Relaxed structures: B4N3P

Biaxial strain was applied to B4N3P in the (001) plane. Positive strain is tensile. Indices refer to the conventional cell of the ordered crystal (Cm). The atoms and the rest of the lattice relaxed, so that the only stress is the imposed one.

B4N3P (Cm), relaxed in PBEsol (Quantum ESPRESSO):
{"group": "Cm", "cell": {"a": 9.068, "b": 2.718, "c": 4.767, "beta": 100.21}, "sites": [["B", "2a", 0.2441, 0.5, 0.2504], ["B", "2a", 0.2727, 0, 0.7596], ["B", "2a", 0.4846, 0, 0.4556], ["B", "2a", 0.4963, 0.5, 0.0323], ["N", "2a", 0.0611, 0.5, 0.1886], ["N", "2a", 0.308, 0, 0.4241], ["N", "2a", 0.32, 0.5, 0.9522], ["P", "2a", 0.0632, 0, 0.6871]]}

B4N3P (Cm), relaxed in vdW-DF2 (VASP):
{"group": "Cm", "cell": {"a": 9.201, "b": 2.771, "c": 4.846, "beta": 100.28}, "sites": [["B", "2a", 0.2448, 0.5, 0.2511], ["B", "2a", 0.2699, 0, 0.7598], ["B", "2a", 0.4868, 0, 0.4598], ["B", "2a", 0.4961, 0.5, 0.0283], ["N", "2a", 0.0606, 0.5, 0.1891], ["N", "2a", 0.3089, 0, 0.4245], ["N", "2a", 0.3201, 0.5, 0.9513], ["P", "2a", 0.0627, 0, 0.6861]]}

B4N3P (Cm), -0.5% biaxial strain in the (001) plane, relaxed in r2SCAN (VASP):
{"group": "Cm", "cell": {"a": 9.044, "b": 2.715, "c": 4.787, "beta": 100.15}, "sites": [["B", "2a", 0.2444, 0.5, 0.251], ["B", "2a", 0.2716, 0, 0.7602], ["B", "2a", 0.4854, 0, 0.4569], ["B", "2a", 0.4965, 0.5, 0.0307], ["N", "2a", 0.0611, 0.5, 0.1887], ["N", "2a", 0.3082, 0, 0.424], ["N", "2a", 0.32, 0.5, 0.9521], ["P", "2a", 0.0629, 0, 0.6865]]}

B4N3P (Cm), -0.5% biaxial strain in the (001) plane, relaxed in PBEsol (Quantum ESPRESSO):
{"group": "Cm", "cell": {"a": 9.022, "b": 2.704, "c": 4.775, "beta": 100.07}, "sites": [["B", "2a", 0.244, 0.5, 0.2506], ["B", "2a", 0.2729, 0, 0.76], ["B", "2a", 0.4846, 0, 0.4553], ["B", "2a", 0.4965, 0.5, 0.0323], ["N", "2a", 0.0611, 0.5, 0.1886], ["N", "2a", 0.3078, 0, 0.4239], ["N", "2a", 0.32, 0.5, 0.9523], ["P", "2a", 0.0632, 0, 0.6871]]}

B4N3P (Cm), -0.5% biaxial strain in the (001) plane, relaxed in vdW-DF2 (VASP):
{"group": "Cm", "cell": {"a": 9.155, "b": 2.757, "c": 4.853, "beta": 100.18}, "sites": [["B", "2a", 0.2446, 0.5, 0.2513], ["B", "2a", 0.2701, 0, 0.7604], ["B", "2a", 0.4867, 0, 0.4594], ["B", "2a", 0.4963, 0.5, 0.0284], ["N", "2a", 0.0607, 0.5, 0.1891], ["N", "2a", 0.3088, 0, 0.4241], ["N", "2a", 0.3201, 0.5, 0.9513], ["P", "2a", 0.0627, 0, 0.6861]]}

B4N3P (Cm), -1% biaxial strain in the (001) plane, relaxed in r2SCAN (VASP):
{"group": "Cm", "cell": {"a": 8.999, "b": 2.701, "c": 4.794, "beta": 100.02}, "sites": [["B", "2a", 0.2443, 0.5, 0.2511], ["B", "2a", 0.2718, 0, 0.7607], ["B", "2a", 0.4854, 0, 0.4565], ["B", "2a", 0.4966, 0.5, 0.0307], ["N", "2a", 0.0612, 0.5, 0.1886], ["N", "2a", 0.3081, 0, 0.4237], ["N", "2a", 0.3199, 0.5, 0.9522], ["P", "2a", 0.0628, 0, 0.6865]]}

B4N3P (Cm), -1% biaxial strain in the (001) plane, relaxed in PBEsol (Quantum ESPRESSO):
{"group": "Cm", "cell": {"a": 8.977, "b": 2.691, "c": 4.782, "beta": 99.92}, "sites": [["B", "2a", 0.2439, 0.5, 0.2507], ["B", "2a", 0.273, 0, 0.7604], ["B", "2a", 0.4846, 0, 0.4549], ["B", "2a", 0.4966, 0.5, 0.0323], ["N", "2a", 0.0612, 0.5, 0.1886], ["N", "2a", 0.3077, 0, 0.4236], ["N", "2a", 0.3199, 0.5, 0.9523], ["P", "2a", 0.0631, 0, 0.6872]]}

B4N3P (Cm), -1% biaxial strain in the (001) plane, relaxed in vdW-DF2 (VASP):
{"group": "Cm", "cell": {"a": 9.109, "b": 2.743, "c": 4.861, "beta": 100.07}, "sites": [["B", "2a", 0.2445, 0.5, 0.2516], ["B", "2a", 0.2703, 0, 0.7611], ["B", "2a", 0.4866, 0, 0.459], ["B", "2a", 0.4965, 0.5, 0.0285], ["N", "2a", 0.0608, 0.5, 0.189], ["N", "2a", 0.3087, 0, 0.4236], ["N", "2a", 0.32, 0.5, 0.9512], ["P", "2a", 0.0626, 0, 0.6861]]}

B4N3P (Cm), -1.5% biaxial strain in the (001) plane, relaxed in r2SCAN (VASP):
{"group": "Cm", "cell": {"a": 8.954, "b": 2.688, "c": 4.802, "beta": 99.88}, "sites": [["B", "2a", 0.2442, 0.5, 0.2513], ["B", "2a", 0.272, 0, 0.7612], ["B", "2a", 0.4854, 0, 0.4561], ["B", "2a", 0.4967, 0.5, 0.0307], ["N", "2a", 0.0612, 0.5, 0.1886], ["N", "2a", 0.3079, 0, 0.4234], ["N", "2a", 0.3198, 0.5, 0.9522], ["P", "2a", 0.0628, 0, 0.6865]]}

B4N3P (Cm), -1.5% biaxial strain in the (001) plane, relaxed in PBEsol (Quantum ESPRESSO):
{"group": "Cm", "cell": {"a": 8.932, "b": 2.677, "c": 4.79, "beta": 99.78}, "sites": [["B", "2a", 0.2439, 0.5, 0.2508], ["B", "2a", 0.2732, 0, 0.7608], ["B", "2a", 0.4846, 0, 0.4545], ["B", "2a", 0.4967, 0.5, 0.0323], ["N", "2a", 0.0612, 0.5, 0.1885], ["N", "2a", 0.3076, 0, 0.4234], ["N", "2a", 0.3198, 0.5, 0.9524], ["P", "2a", 0.063, 0, 0.6872]]}

B4N3P (Cm), -1.5% biaxial strain in the (001) plane, relaxed in vdW-DF2 (VASP):
{"group": "Cm", "cell": {"a": 9.063, "b": 2.729, "c": 4.868, "beta": 99.96}, "sites": [["B", "2a", 0.2443, 0.5, 0.2518], ["B", "2a", 0.2704, 0, 0.7618], ["B", "2a", 0.4866, 0, 0.4585], ["B", "2a", 0.4966, 0.5, 0.0285], ["N", "2a", 0.0609, 0.5, 0.189], ["N", "2a", 0.3086, 0, 0.4231], ["N", "2a", 0.32, 0.5, 0.9512], ["P", "2a", 0.0626, 0, 0.6861]]}

B4N3P (Cm), -1.5% biaxial strain in the (001) plane, other dimensions held, relaxed in r2SCAN (VASP):
{"group": "Cm", "cell": {"a": 8.954, "b": 2.688, "c": 4.777, "beta": 100.13}, "sites": [["B", "2a", 0.2441, 0.5, 0.2512], ["B", "2a", 0.272, 0, 0.7607], ["B", "2a", 0.4853, 0, 0.4561], ["B", "2a", 0.4967, 0.5, 0.0309], ["N", "2a", 0.0613, 0.5, 0.1886], ["N", "2a", 0.3079, 0, 0.4237], ["N", "2a", 0.3199, 0.5, 0.9522], ["P", "2a", 0.0629, 0, 0.6867]]}

B4N3P (Cm), -1.5% biaxial strain in the (001) plane, other dimensions held, relaxed in PBEsol (Quantum ESPRESSO):
{"group": "Cm", "cell": {"a": 8.932, "b": 2.677, "c": 4.765, "beta": 100.06}, "sites": [["B", "2a", 0.2438, 0.5, 0.2507], ["B", "2a", 0.2733, 0, 0.7603], ["B", "2a", 0.4845, 0, 0.4545], ["B", "2a", 0.4967, 0.5, 0.0325], ["N", "2a", 0.0613, 0.5, 0.1885], ["N", "2a", 0.3075, 0, 0.4236], ["N", "2a", 0.3198, 0.5, 0.9524], ["P", "2a", 0.0631, 0, 0.6874]]}

B4N3P (Cm), -1.5% biaxial strain in the (001) plane, other dimensions held, relaxed in vdW-DF2 (VASP):
{"group": "Cm", "cell": {"a": 9.063, "b": 2.729, "c": 4.844, "beta": 100.13}, "sites": [["B", "2a", 0.2444, 0.5, 0.2516], ["B", "2a", 0.2705, 0, 0.7611], ["B", "2a", 0.4865, 0, 0.4586], ["B", "2a", 0.4966, 0.5, 0.0287], ["N", "2a", 0.061, 0.5, 0.189], ["N", "2a", 0.3085, 0, 0.4236], ["N", "2a", 0.32, 0.5, 0.9513], ["P", "2a", 0.0627, 0, 0.6862]]}
